Relaxed structures: Mg4SiGe

Biaxial strain was applied to Mg4SiGe in the (0001) plane. Positive strain is tensile. Indices refer to the conventional cell of the ordered crystal (R-3m). On the cubic axes of the simpler crystal in which Si and Ge aren't told apart, (0001) is of the type {111}. The atoms and the rest of the lattice relaxed, so that the only stress is the imposed one.

Mg4SiGe (R-3m), -0.8% biaxial strain in the (0001) plane, relaxed in PBE (VASP):
{"group": "R-3m", "cell": {"a": 4.481, "c": 22.178}, "sites": [["Ge", "3b", 0, 0, 0.5], ["Mg", "6c", 0, 0, 0.1244], ["Mg", "6c", 0, 0, 0.3747], ["Si", "3a", 0, 0, 0]]}

Mg4SiGe (R-3m), +0.8% biaxial strain in the (0001) plane, relaxed in PBE (VASP):
{"group": "R-3m", "cell": {"a": 4.553, "c": 22.03}, "sites": [["Ge", "3b", 0, 0, 0.5], ["Mg", "6c", 0, 0, 0.1247], ["Mg", "6c", 0, 0, 0.3744], ["Si", "3a", 0, 0, 0]]}

Mg4SiGe (R-3m), +1.6% biaxial strain in the (0001) plane, relaxed in PBE (VASP):
{"group": "R-3m", "cell": {"a": 4.59, "c": 21.96}, "sites": [["Ge", "3b", 0, 0, 0.5], ["Mg", "6c", 0, 0, 0.1248], ["Mg", "6c", 0, 0, 0.3742], ["Si", "3a", 0, 0, 0]]}

Mg4SiGe (R-3m), +1.6% biaxial strain in the (0001) plane, other dimensions held, relaxed in PBE (VASP):
{"group": "R-3m", "cell": {"a": 4.59, "c": 22.103}, "sites": [["Ge", "3b", 0, 0, 0.5], ["Mg", "6c", 0, 0, 0.1247], ["Mg", "6c", 0, 0, 0.3743], ["Si", "3a", 0, 0, 0]]}
